CaBeSe2 (I-42d)

CaBeSe2 was modelled from MgBeSe2 (I-42d) by replacing Mg by Ca.

The geometry is from r2SCAN (VASP, 500 eV cutoff) under symmetry constraints. Single-point runs followed with the hybrid HSE06 (VASP). Values from PBEsol (GPAW) and the machine-learned potential PET-OMat-S follow a separate relaxation.

Computing times, on virtual CPUs of a shared Intel Xeon server
Method | k-points | One run
r2SCAN (VASP) | 9×9×9 | not given
PBEsol (GPAW) | 9×9×9 | 2.7 min on 4 CPUs
HSE06 (VASP) | 5×5×5 | not given
PET-OMat-S | n/a | under 1 s on 1 CPU
One run is the wall time to compute the 8-atom cell from scratch, at fixed geometry with those k-points, plus any analysis of its bands, orbitals and charges, which differs between methods.

The cell's proportions changed by 58% as it relaxed. A machine-learned potential finds that this structure, once disturbed, distorts and gains at least 15 meV per atom.

Band gap (eV): r2SCAN gives 2.76, HSE06 gives 3.27, PBEsol gives 2.07
Formation energy (eV/atom): r2SCAN gives −1.438, PBEsol gives −1.251, PET-OMat-S gives −1.243
Volume per atom (Å³): r2SCAN gives 22.20, PBEsol gives 21.35, PET-OMat-S gives 22.58

In r2SCAN the gap is indirect; the valence edge is mainly Se p; the conduction edge is mainly Ca d.

At 0 K, PET-OMat-S finds it unstable against strain.

{"space_group": "I-42d (No. 122)", "abc_angstrom": [6.593, 6.593, 8.17], "angles": [90, 90, 90], "sites": [["Be", "4b", 0, 0, 0.5], ["Ca", "4a", 0, 0, 0], ["Se", "8d", 0.25, 0.1718, 0.375]]}

Ca has 4 Se at 2.91 Å; Be has 4 Se at 2.25 Å.